Relaxed structures: MgTi2C

In MgTi2C, every Ti atom was replaced by Zr, Hf or Ta. Each began in the structure of MgTi2C, and the atoms and the lattice relaxed within its symmetry.

MgZr2C (R3m), relaxed in PBEsol:
{"group": "R3m", "cell": {"a": 3.3, "c": 23.658}, "sites": [["C", "3a", 0, 0, 0.8332], ["Mg", "3a", 0, 0, 0.0001], ["Zr", "3a", 0, 0, 0.2189], ["Zr", "3a", 0, 0, 0.4481]]}

MgTa2C (R3m), relaxed in PBEsol:
{"group": "R3m", "cell": {"a": 3.098, "c": 22.299}, "sites": [["C", "3a", 0, 0, 0.1668], ["Mg", "3a", 0, 0, 0.9997], ["Ta", "3a", 0, 0, 0.5542], ["Ta", "3a", 0, 0, 0.779]]}

MgZr2C (R3m), held on the lattice of MgTi2C, relaxed in r2SCAN:
{"group": "R3m", "cell": {"a": 3.094, "c": 22.386}, "sites": [["C", "3a", 0, 0, 0.8332], ["Mg", "3a", 0, 0, 0], ["Zr", "3a", 0, 0, 0.2239], ["Zr", "3a", 0, 0, 0.4432]]}

MgZr2C (R3m), held on the lattice of MgTi2C, relaxed in PBEsol:
{"group": "R3m", "cell": {"a": 3.075, "c": 22.194}, "sites": [["C", "3a", 0, 0, 0.8333], ["Mg", "3a", 0, 0, 0.9999], ["Zr", "3a", 0, 0, 0.2241], ["Zr", "3a", 0, 0, 0.443]]}
